Relaxed structures: Mg4Au3Cu

One point defect at a time was put into Mg4Au3Cu: Cu vacancy; Mg-on-Cu antisite; Au vacancy (8-fold site). The perfect cell has 32 atoms. Its lattice was held, and the atoms relaxed.

Mg4Au3Cu (R-3m), relaxed in PBEsol:
{"group": "R-3m", "cell": {"a": 4.556, "c": 22.398}, "sites": [["Au", "3b", 0, 0, 0.5], ["Au", "6c", 0, 0, 0.253], ["Cu", "3a", 0, 0, 0], ["Mg", "6c", 0, 0, 0.1243], ["Mg", "6c", 0, 0, 0.3746]]}

A neutral Cu vacancy in Mg4Au3Cu (R-3m), 32-atom cell, relaxed in r2SCAN:
{"group": "R-3m", "cell": {"a": 9.14, "c": 22.505}, "sites": [["Au", "3b", 0, 0, 0.5], ["Au", "6c", 0, 0, 0.2539], ["Au", "9d", 0, 0.5, 0.5], ["Au", "18h", 0.0044, 0.5022, 0.2525], ["Cu", "9e", 0, 0.5, 0], ["Mg", "6c", 0, 0, 0.124], ["Mg", "6c", 0, 0, 0.3742], ["Mg", "18h", 0.0018, 0.5009, 0.8756], ["Mg", "18h", 0.0025, 0.5013, 0.6256]]}

A neutral Cu vacancy in Mg4Au3Cu (R-3m), 32-atom cell, relaxed in PBEsol:
{"group": "R-3m", "cell": {"a": 9.111, "c": 22.398}, "sites": [["Au", "3b", 0, 0, 0.5], ["Au", "6c", 0, 0, 0.253], ["Au", "9d", 0, 0.5, 0.5], ["Au", "18h", 0.0049, 0.5025, 0.2516], ["Cu", "9e", 0, 0.5, 0], ["Mg", "6c", 0, 0, 0.1233], ["Mg", "6c", 0, 0, 0.3738], ["Mg", "18h", 0.002, 0.501, 0.8758], ["Mg", "18h", 0.003, 0.5015, 0.626]]}

A neutral Mg-on-Cu antisite in Mg4Au3Cu (R-3m), 32-atom cell, relaxed in r2SCAN:
{"group": "R-3m", "cell": {"a": 9.14, "c": 22.505}, "sites": [["Au", "3b", 0, 0, 0.5], ["Au", "6c", 0, 0, 0.2532], ["Au", "9d", 0, 0.5, 0.5], ["Au", "18h", 0.0081, 0.504, 0.7442], ["Cu", "9e", 0, 0.5, 0], ["Mg", "3a", 0, 0, 0], ["Mg", "6c", 0, 0, 0.13], ["Mg", "6c", 0, 0, 0.376], ["Mg", "18h", 0.004, 0.502, 0.1248], ["Mg", "18h", 0.0134, 0.5067, 0.3764]]}

A neutral Mg-on-Cu antisite in Mg4Au3Cu (R-3m), 32-atom cell, relaxed in PBEsol:
{"group": "R-3m", "cell": {"a": 9.111, "c": 22.398}, "sites": [["Au", "3b", 0, 0, 0.5], ["Au", "6c", 0, 0, 0.2526], ["Au", "9d", 0, 0.5, 0.5], ["Au", "18h", 0.0079, 0.5039, 0.7451], ["Cu", "9e", 0, 0.5, 0], ["Mg", "3a", 0, 0, 0], ["Mg", "6c", 0, 0, 0.1298], ["Mg", "6c", 0, 0, 0.3758], ["Mg", "18h", 0.0038, 0.5019, 0.1246], ["Mg", "18h", 0.0135, 0.5068, 0.3761]]}

A neutral Au vacancy (8-fold site) in Mg4Au3Cu (R-3m), 32-atom cell, relaxed in r2SCAN:
{"group": "R-3m", "cell": {"a": 9.14, "c": 22.505}, "sites": [["Au", "6c", 0, 0, 0.2539], ["Au", "9d", 0, 0.5, 0.5], ["Au", "18h", 0.0012, 0.5006, 0.2533], ["Cu", "3a", 0, 0, 0], ["Cu", "9e", 0, 0.5, 0], ["Mg", "6c", 0, 0, 0.1246], ["Mg", "6c", 0, 0, 0.3761], ["Mg", "18h", 0.0004, 0.5002, 0.3749], ["Mg", "18h", 0.0035, 0.5018, 0.1249]]}

A neutral Au vacancy (8-fold site) in Mg4Au3Cu (R-3m), 32-atom cell, relaxed in PBEsol:
{"group": "R-3m", "cell": {"a": 9.111, "c": 22.398}, "sites": [["Au", "6c", 0, 0, 0.253], ["Au", "9d", 0, 0.5, 0.5], ["Au", "18h", 0.0004, 0.5002, 0.747], ["Cu", "3a", 0, 0, 0], ["Cu", "9e", 0, 0.5, 0], ["Mg", "6c", 0, 0, 0.1247], ["Mg", "6c", 0, 0, 0.3761], ["Mg", "18h", 0.001, 0.5005, 0.3748], ["Mg", "18h", 0.0048, 0.5024, 0.1249]]}
